Relaxed structures: NaLaHf2O6

In NaLaHf2O6, every La atom was replaced by Sc or Bi. Each began in the structure of NaLaHf2O6, and the atoms and the lattice relaxed within its symmetry.

NaScHf2O6 (I-42m), unstable to distortion according to a learned potential, relaxed in PBEsol (VASP):
{"group": "I-42m", "cell": {"a": 5.458, "c": 8.164}, "sites": [["Hf", "4d", 0, 0.5, 0.25], ["Na", "2a", 0, 0, 0], ["O", "4c", 0, 0.5, 0], ["O", "8i", 0.1673, 0.1673, 0.7079], ["Sc", "2b", 0, 0, 0.5]]}
